Relaxed structures: FeB

In FeB, every B atom was replaced by Al or Ga. Each began in the structure of FeB, and the atoms and the lattice relaxed within its symmetry.

FeB (Pnma), spin-polarized, relaxed in PBEsol (GPAW):
{"group": "Pnma", "cell": {"a": 5.354, "b": 2.94, "c": 3.969}, "sites": [["B", "4c", 0.0348, 0.25, 0.6201], ["Fe", "4c", 0.1779, 0.25, 0.1206]]}

FeAl (Pnma), spin-polarized, unstable to distortion according to a learned potential, relaxed in PBEsol (GPAW):
{"group": "Pnma", "cell": {"a": 4.605, "b": 4.183, "c": 5.143}, "sites": [["Al", "4c", 0.1056, 0.25, 0.6229], ["Fe", "4c", 0.0751, 0.25, 0.125]]}

FeAl (Pnma), spin-polarized, unstable to distortion according to a learned potential, relaxed in r2SCAN (VASP) (doubtful):
{"group": "Pnma", "cell": {"a": 4.631, "b": 4.244, "c": 5.195}, "sites": [["Al", "4c", 0.1005, 0.25, 0.6223], ["Fe", "4c", 0.08, 0.25, 0.119]]}

FeGa (Pm-3m), spin-polarized, relaxed in PBEsol (GPAW):
{"group": "Pm-3m", "cell": {"a": 2.872}, "sites": [["Fe", "1b", 0.5, 0.5, 0.5], ["Ga", "1a", 0, 0, 0]]}
